Crystal record: RbKNaSb (P-6m2)

RbKNaSb was derived from RbKNaSb (P-3m1) by relaxing it anew from a structure of space group P-6m2.

The geometry is from HSE06 (our DFT code, 420 eV cutoff) under symmetry constraints. Single-point runs followed with the hybrid DSH+SOC (our DFT code). Values from r2SCAN (our DFT code) follow a separate relaxation.

Computing times, on virtual CPUs of a shared Intel Xeon server
Method | k-points | One run
HSE06 (our DFT code) | 5×5×2 | 91 s on 2 CPUs
r2SCAN (our DFT code) | 5×5×2 | 56 s on 1 CPU
SCAN (VASP) | 5×5×2 | not given
TASK (VASP) | 5×5×2 | not given
DSH+SOC (our DFT code) | 3×3×1 | 3.3 min on 2 CPUs
One run is the wall time to compute the 8-atom cell from scratch, at fixed geometry with those k-points, plus any analysis of its bands, orbitals and charges, which differs between methods. One run of DSH+SOC (our DFT code) leaves out the run for its permittivity.

DSH is the doubly screened hybrid on PBE, with full exact exchange at short range, a share 1/ε∞ at long range, and a range that follows from the valence electrons' density. By the cell's electronic permittivity in r2SCAN, 1/ε∞ is 16.5%.

The crystal is hexagonal (P-6m2). Its primitive cell in JSON:
{"lattice_angstrom": [[5.6765, 0.0, 0.0], [-2.8383, 4.916, 0.0], [0.0, 0.0, 11.4221]], "species": ["Na", "Na", "K", "K", "Rb", "Rb", "Sb", "Sb"], "fractional": [[0.6667, 0.3333, 0.0], [0.6667, 0.3333, 0.5], [0.3333, 0.6667, 0.1608], [0.3333, 0.6667, 0.8392], [0.0, 0.0, 0.335], [0.0, 0.0, 0.665], [0.0, 0.0, 0.0], [0.3333, 0.6667, 0.5]]}

Property | HSE06 | r2SCAN | DSH+SOC
Band gap (eV) | 0.85 | 0.77 | 1.12
Formation energy (eV/atom) | −0.482 | −0.565 | n/a
Volume per atom (Å³) | 39.84 | 39.62 | n/a
Bulk modulus (GPa) | 14 | 15 | n/a
Harmonic-mean electron mass (m_e) | n/a | 0.157 | n/a
Harmonic-mean hole mass (m_e) | n/a | 0.79 | n/a

In HSE06 the gap is direct. TASK in the program VASP disagrees on the band gap, giving 2.05 eV. PBEsol+D3+SOC in the program GPAW disagrees on the band gap, giving 0.14 eV.

At 0 K, PBEsol in our DFT code finds no imaginary vibration at the zone centre. In HSE06 another structure, of space group P-3m1, lies 5 meV/atom lower.